Relaxed structures: Mg8Ag6AlGa

In Mg8Ag6AlGa, every Ga atom was replaced by In or Sn. Each began in the structure of Mg8Ag6AlGa, and the atoms and the lattice relaxed within its symmetry.

Mg8Ag6AlGa (I4/mmm), relaxed in HISS:
{"group": "I4/mmm", "cell": {"a": 4.776, "c": 26.119}, "sites": [["Ag", "4e", 0, 0, 0.1254], ["Ag", "4e", 0, 0, 0.2501], ["Ag", "4e", 0, 0, 0.3765], ["Al", "2b", 0, 0, 0.5], ["Ga", "2a", 0, 0, 0], ["Mg", "8g", 0, 0.5, 0.0635], ["Mg", "8g", 0, 0.5, 0.1874]]}

Mg8Ag6AlIn (I4/mmm), relaxed in PBEsol (doubtful: the k-mesh, or the interpolation on it, may be too coarse):
{"group": "I4/mmm", "cell": {"a": 4.63, "c": 27.601}, "sites": [["Ag", "4e", 0, 0, 0.1315], ["Ag", "4e", 0, 0, 0.2501], ["Ag", "4e", 0, 0, 0.3692], ["Al", "2b", 0, 0, 0.5], ["In", "2a", 0, 0, 0], ["Mg", "8g", 0, 0.5, 0.0715], ["Mg", "8g", 0, 0.5, 0.1905]]}

Mg8Ag6AlIn (I4/mmm), relaxed in HISS (doubtful: the k-mesh, or the interpolation on it, may be too coarse):
{"group": "I4/mmm", "cell": {"a": 4.684, "c": 27.953}, "sites": [["Ag", "4e", 0, 0, 0.1309], ["Ag", "4e", 0, 0, 0.2501], ["Ag", "4e", 0, 0, 0.3697], ["Al", "2b", 0, 0, 0.5], ["In", "2a", 0, 0, 0], ["Mg", "8g", 0, 0.5, 0.0705], ["Mg", "8g", 0, 0.5, 0.1902]]}

Mg8Ag6AlIn (I4/mmm), relaxed in HSE06 (doubtful: the k-mesh, or the interpolation on it, may be too coarse):
{"group": "I4/mmm", "cell": {"a": 4.682, "c": 27.957}, "sites": [["Ag", "4e", 0, 0, 0.1311], ["Ag", "4e", 0, 0, 0.2501], ["Ag", "4e", 0, 0, 0.3695], ["Al", "2b", 0, 0, 0.5], ["In", "2a", 0, 0, 0], ["Mg", "8g", 0, 0.5, 0.0708], ["Mg", "8g", 0, 0.5, 0.1903]]}

Mg8Ag6AlSn (I4/mmm), relaxed in PBEsol (doubtful: the k-mesh, or the interpolation on it, may be too coarse):
{"group": "I4/mmm", "cell": {"a": 4.658, "c": 27.41}, "sites": [["Ag", "4e", 0, 0, 0.1322], ["Ag", "4e", 0, 0, 0.2503], ["Ag", "4e", 0, 0, 0.3695], ["Al", "2b", 0, 0, 0.5], ["Mg", "8g", 0, 0.5, 0.0716], ["Mg", "8g", 0, 0.5, 0.1905], ["Sn", "2a", 0, 0, 0]]}

Mg8Ag6AlSn (I4/mmm), relaxed in HISS (doubtful: the k-mesh, or the interpolation on it, may be too coarse):
{"group": "I4/mmm", "cell": {"a": 4.75, "c": 27.206}, "sites": [["Ag", "4e", 0, 0, 0.1308], ["Ag", "4e", 0, 0, 0.2504], ["Ag", "4e", 0, 0, 0.3715], ["Al", "2b", 0, 0, 0.5], ["Mg", "8g", 0, 0.5, 0.0698], ["Mg", "8g", 0, 0.5, 0.1896], ["Sn", "2a", 0, 0, 0]]}

Mg8Ag6AlSn (I4/mmm), relaxed in HSE06 (doubtful: the k-mesh, or the interpolation on it, may be too coarse):
{"group": "I4/mmm", "cell": {"a": 4.715, "c": 27.664}, "sites": [["Ag", "4e", 0, 0, 0.1318], ["Ag", "4e", 0, 0, 0.2504], ["Ag", "4e", 0, 0, 0.3701], ["Al", "2b", 0, 0, 0.5], ["Mg", "8g", 0, 0.5, 0.0709], ["Mg", "8g", 0, 0.5, 0.1902], ["Sn", "2a", 0, 0, 0]]}
